Relaxed structures: NiSnSb

In NiSnSb, every Ni atom was replaced by Co or Pd. Each began in the structure of NiSnSb, and the atoms and the lattice relaxed within its symmetry.

NiSnSb (F-43m), relaxed in PBEsol (VASP):
{"group": "F-43m", "cell": {"a": 6.27}, "sites": [["Ni", "4a", 0, 0, 0], ["Sb", "4d", 0.25, 0.25, 0.75], ["Sn", "4c", 0.25, 0.25, 0.25]]}

NiSnSb (F-43m), relaxed in N12 (VASP):
{"group": "F-43m", "cell": {"a": 6.242}, "sites": [["Ni", "4a", 0, 0, 0], ["Sb", "4d", 0.25, 0.25, 0.75], ["Sn", "4c", 0.25, 0.25, 0.25]]}

NiSnSb (F-43m), relaxed in BLYP (Quantum ESPRESSO):
{"group": "F-43m", "cell": {"a": 6.5}, "sites": [["Ni", "4a", 0, 0, 0], ["Sb", "4d", 0.25, 0.25, 0.75], ["Sn", "4c", 0.25, 0.25, 0.25]]}

NiSnSb (F-43m), relaxed in SCAN (VASP):
{"group": "F-43m", "cell": {"a": 6.28}, "sites": [["Ni", "4a", 0, 0, 0], ["Sb", "4d", 0.25, 0.25, 0.75], ["Sn", "4c", 0.25, 0.25, 0.25]]}

NiSnSb (F-43m), relaxed in HSE06 (VASP):
{"group": "F-43m", "cell": {"a": 6.278}, "sites": [["Ni", "4a", 0, 0, 0], ["Sb", "4d", 0.25, 0.25, 0.75], ["Sn", "4c", 0.25, 0.25, 0.25]]}

NiSnSb (F-43m), relaxed in sX-LDA (VASP):
{"group": "F-43m", "cell": {"a": 6.202}, "sites": [["Ni", "4a", 0, 0, 0], ["Sb", "4d", 0.25, 0.25, 0.75], ["Sn", "4c", 0.25, 0.25, 0.25]]}

CoSnSb (F-43m), relaxed in PBEsol (VASP):
{"group": "F-43m", "cell": {"a": 6.156}, "sites": [["Co", "4a", 0, 0, 0], ["Sb", "4d", 0.25, 0.25, 0.75], ["Sn", "4c", 0.25, 0.25, 0.25]]}

CoSnSb (F-43m), relaxed in N12 (VASP):
{"group": "F-43m", "cell": {"a": 6.127}, "sites": [["Co", "4a", 0, 0, 0], ["Sb", "4d", 0.25, 0.25, 0.75], ["Sn", "4c", 0.25, 0.25, 0.25]]}

CoSnSb (F-43m), relaxed in BLYP (Quantum ESPRESSO):
{"group": "F-43m", "cell": {"a": 6.378}, "sites": [["Co", "4a", 0, 0, 0], ["Sb", "4d", 0.25, 0.25, 0.75], ["Sn", "4c", 0.25, 0.25, 0.25]]}

CoSnSb (F-43m), relaxed in SCAN (VASP):
{"group": "F-43m", "cell": {"a": 6.162}, "sites": [["Co", "4a", 0, 0, 0], ["Sb", "4d", 0.25, 0.25, 0.75], ["Sn", "4c", 0.25, 0.25, 0.25]]}

CoSnSb (F-43m), relaxed in HSE06 (VASP):
{"group": "F-43m", "cell": {"a": 6.147}, "sites": [["Co", "4a", 0, 0, 0], ["Sb", "4d", 0.25, 0.25, 0.75], ["Sn", "4c", 0.25, 0.25, 0.25]]}

PdSnSb (F-43m), relaxed in PBEsol (VASP):
{"group": "F-43m", "cell": {"a": 6.498}, "sites": [["Pd", "4a", 0, 0, 0], ["Sb", "4d", 0.25, 0.25, 0.75], ["Sn", "4c", 0.25, 0.25, 0.25]]}

PdSnSb (F-43m), relaxed in N12 (VASP):
{"group": "F-43m", "cell": {"a": 6.491}, "sites": [["Pd", "4a", 0, 0, 0], ["Sb", "4d", 0.25, 0.25, 0.75], ["Sn", "4c", 0.25, 0.25, 0.25]]}

PdSnSb (F-43m), relaxed in BLYP (Quantum ESPRESSO):
{"group": "F-43m", "cell": {"a": 6.75}, "sites": [["Pd", "4a", 0, 0, 0], ["Sb", "4d", 0.25, 0.25, 0.75], ["Sn", "4c", 0.25, 0.25, 0.25]]}

PdSnSb (F-43m), relaxed in SCAN (VASP):
{"group": "F-43m", "cell": {"a": 6.516}, "sites": [["Pd", "4a", 0, 0, 0], ["Sb", "4d", 0.25, 0.25, 0.75], ["Sn", "4c", 0.25, 0.25, 0.25]]}

PdSnSb (F-43m), relaxed in HSE06 (VASP):
{"group": "F-43m", "cell": {"a": 6.521}, "sites": [["Pd", "4a", 0, 0, 0], ["Sb", "4d", 0.25, 0.25, 0.75], ["Sn", "4c", 0.25, 0.25, 0.25]]}

PdSnSb (F-43m), relaxed in sX-LDA (VASP):
{"group": "F-43m", "cell": {"a": 6.451}, "sites": [["Pd", "4a", 0, 0, 0], ["Sb", "4d", 0.25, 0.25, 0.75], ["Sn", "4c", 0.25, 0.25, 0.25]]}

PdSnSb (F-43m), held on the lattice of NiSnSb, relaxed in r2SCAN (VASP):
{"group": "F-43m", "cell": {"a": 6.309}, "sites": [["Pd", "4a", 0, 0, 0], ["Sb", "4d", 0.25, 0.25, 0.75], ["Sn", "4c", 0.25, 0.25, 0.25]]}

PdSnSb (F-43m), held on the lattice of NiSnSb, relaxed in PBEsol (VASP):
{"group": "F-43m", "cell": {"a": 6.27}, "sites": [["Pd", "4a", 0, 0, 0], ["Sb", "4d", 0.25, 0.25, 0.75], ["Sn", "4c", 0.25, 0.25, 0.25]]}

PdSnSb (F-43m), held on the lattice of NiSnSb, relaxed in N12 (VASP):
{"group": "F-43m", "cell": {"a": 6.242}, "sites": [["Pd", "4a", 0, 0, 0], ["Sb", "4d", 0.25, 0.25, 0.75], ["Sn", "4c", 0.25, 0.25, 0.25]]}

PdSnSb (F-43m), held on the lattice of NiSnSb, relaxed in BLYP (Quantum ESPRESSO):
{"group": "F-43m", "cell": {"a": 6.5}, "sites": [["Pd", "4a", 0, 0, 0], ["Sb", "4d", 0.25, 0.25, 0.75], ["Sn", "4c", 0.25, 0.25, 0.25]]}

PdSnSb (F-43m), held on the lattice of NiSnSb, relaxed in SCAN (VASP):
{"group": "F-43m", "cell": {"a": 6.28}, "sites": [["Pd", "4a", 0, 0, 0], ["Sb", "4d", 0.25, 0.25, 0.75], ["Sn", "4c", 0.25, 0.25, 0.25]]}

PdSnSb (F-43m), held on the lattice of NiSnSb, relaxed in HSE06 (VASP):
{"group": "F-43m", "cell": {"a": 6.278}, "sites": [["Pd", "4a", 0, 0, 0], ["Sb", "4d", 0.25, 0.25, 0.75], ["Sn", "4c", 0.25, 0.25, 0.25]]}

PdSnSb (F-43m), held on the lattice of NiSnSb, relaxed in sX-LDA (VASP):
{"group": "F-43m", "cell": {"a": 6.201}, "sites": [["Pd", "4a", 0, 0, 0], ["Sb", "4d", 0.25, 0.25, 0.75], ["Sn", "4c", 0.25, 0.25, 0.25]]}
